Relaxed structures: CdSn5O6

Sheets with different numbers of layers were taken from layered CdSn5O6, stacked as in the bulk. Each sheet stands free in vacuum, and its atoms and in-plane lattice relaxed.

A sheet of CdSn5O6 (Pm), 1 layer, relaxed in PBE+D3(BJ) (GPAW):
12
Lattice="10.7456 0 0 0 4.1811 0 0 0 15.3409" pbc="T T F"
Sn 0.007 2.091 6.472
Sn 3.575 2.091 6.472
Cd 7.164 2.091 6.988
O 0.043 0 7.429
O 3.539 0 7.429
O 7.164 0 7.641
O 1.791 2.091 7.74
O 5.157 2.091 7.924
O 9.171 2.091 7.925
Sn 1.791 0 8.74
Sn 5.244 0 8.852
Sn 9.084 0 8.853

A sheet of CdSn5O6 (Pm), 2 layers, relaxed in PBE+D3(BJ) (GPAW):
24
Lattice="11.0699 0 0 0 4.0527 0 0 0 20.0307" pbc="T T F"
Sn 0.03 2.026 6.464
Sn 3.61 2.026 6.465
Cd 7.451 2.026 6.951
O 0.061 0 7.452
O 3.57 0 7.523
O 7.505 0 7.696
O 5.375 2.026 7.691
O 1.805 2.026 7.759
O 9.488 2.026 7.896
Sn 1.812 0 8.775
Sn 5.436 0 8.795
Sn 9.377 0 8.848
Sn 7.313 2.026 11.233
Sn 3.712 2.026 11.251
Cd 11.047 2.026 11.463
O 7.289 0 12.224
O 3.736 0 12.251
O 11.049 0 12.389
O 1.988 2.026 12.501
O 5.517 2.026 12.494
O 9.032 2.026 12.494
Sn 1.877 0 13.53
Sn 5.522 0 13.543
Sn 9.142 0 13.52
